Relaxed structures: Na2Mg2CS

Biaxial strain was applied to Na2Mg2CS in the (001) plane. Positive strain is tensile. Indices refer to the conventional cell of the ordered crystal (P4mm). The atoms and the rest of the lattice relaxed, so that the only stress is the imposed one.

Na2Mg2CS (P4mm), -1.5% biaxial strain in the (001) plane, relaxed in PBEsol (VASP):
{"group": "P4mm", "cell": {"a": 4.021, "c": 6.53}, "sites": [["C", "1b", 0.5, 0.5, 0.8269], ["Mg", "2c", 0, 0.5, 0.9621], ["Na", "1a", 0, 0, 0.6273], ["Na", "1b", 0.5, 0.5, 0.4023], ["S", "1a", 0, 0, 0.2193]]}

Na2Mg2CS (P4mm), -0.75% biaxial strain in the (001) plane, relaxed in PBEsol (VASP):
{"group": "P4mm", "cell": {"a": 4.052, "c": 6.499}, "sites": [["C", "1b", 0.5, 0.5, 0.8288], ["Mg", "2c", 0, 0.5, 0.962], ["Na", "1a", 0, 0, 0.6266], ["Na", "1b", 0.5, 0.5, 0.4029], ["S", "1a", 0, 0, 0.2177]]}

Na2Mg2CS (P4mm), +0.75% biaxial strain in the (001) plane, relaxed in PBEsol (VASP):
{"group": "P4mm", "cell": {"a": 4.113, "c": 6.436}, "sites": [["C", "1b", 0.5, 0.5, 0.8327], ["Mg", "2c", 0, 0.5, 0.9618], ["Na", "1a", 0, 0, 0.6252], ["Na", "1b", 0.5, 0.5, 0.4044], ["S", "1a", 0, 0, 0.2141]]}

Na2Mg2CS (P4mm), +1.5% biaxial strain in the (001) plane, relaxed in PBEsol (VASP):
{"group": "P4mm", "cell": {"a": 4.144, "c": 6.403}, "sites": [["C", "1b", 0.5, 0.5, 0.8346], ["Mg", "2c", 0, 0.5, 0.9616], ["Na", "1a", 0, 0, 0.6245], ["Na", "1b", 0.5, 0.5, 0.4055], ["S", "1a", 0, 0, 0.2122]]}

Na2Mg2CS (P4mm), +1.5% biaxial strain in the (001) plane, other dimensions held, relaxed in PBEsol (VASP):
{"group": "P4mm", "cell": {"a": 4.144, "c": 6.468}, "sites": [["C", "1b", 0.5, 0.5, 0.8354], ["Mg", "2c", 0, 0.5, 0.9618], ["Na", "1a", 0, 0, 0.6243], ["Na", "1b", 0.5, 0.5, 0.4042], ["S", "1a", 0, 0, 0.2126]]}
